Computed properties of CeNiCd (P-62m)

CeNiCd was derived from CeCuCd (P-62m) by replacing Cu by Ni.

Our DFT code relaxed the cell in PBEsol, with our DFT code's soft PAW datasets, plane waves to 420 eV, Gaussian smearing of 0.1 eV. That geometry also served for the hybrid HSE06 (our DFT code) and r2SCAN (VASP). A copy was also relaxed with the machine-learned potential MACE-MPA-0.

Computing times, on virtual CPUs of a shared AMD EPYC server
Method | k-points | One run
PBEsol (our DFT code) | 5×5×7 | 77 s on 1 CPU
r2SCAN (VASP) | 5×5×7 | not given
HSE06 (our DFT code) | 5×5×7 | 4.3 min on 8 CPUs
HSE12s (our DFT code) | 5×5×7 | 2.8 min on 8 CPUs
MACE-MPA-0 | n/a | under 1 s on 1 CPU
One run is the wall time to compute the 9-atom cell from scratch, at fixed geometry with those k-points, plus any analysis of its bands, orbitals and charges, which differs between methods.

The properties listed below are for a state with no moment on Ni. HSE06 tends to make a metal's bands too wide and its moments too large, so a GGA is often nearer to measurement. The density of states is a broadened average over interpolated bands, and can be 20% or more from the value at the Fermi level itself.

Property | Method and value
Formation energy (eV/atom) | PBEsol gives −0.249, MACE-MPA-0 gives −0.284
Volume per atom (Å³) | PBEsol gives 19.72, MACE-MPA-0 gives 21.03
Bulk modulus (GPa) | MACE-MPA-0 gives 71
Density of states at E_F (states/eV per atom) | PBEsol gives 1.74, HSE06 gives 0.77, r2SCAN gives 1.36

It has no band gap in PBEsol, and the states at the Fermi level are mainly Ce f. It has none in HSE06 or HSE12s either. PBEsol in the program GPAW has no result, as it didn't converge within the allowed steps.

At 0 K, MACE-MPA-0 finds no imaginary vibration in a supercell of 18 atoms.

data_CeNiCd
_symmetry_space_group_name_H-M 'P-62m'
_symmetry_Int_Tables_number 189
_cell_length_a 7.29
_cell_length_b 7.29
_cell_length_c 3.857
_cell_angle_alpha 90
_cell_angle_beta 90
_cell_angle_gamma 120
loop_
_atom_site_label
_atom_site_fract_x
_atom_site_fract_y
_atom_site_fract_z
Ni1 0 0 0
Ni2 0.3333 0.6667 0.5
Cd1 0 0.2457 0.5
Ce1 0 0.5867 0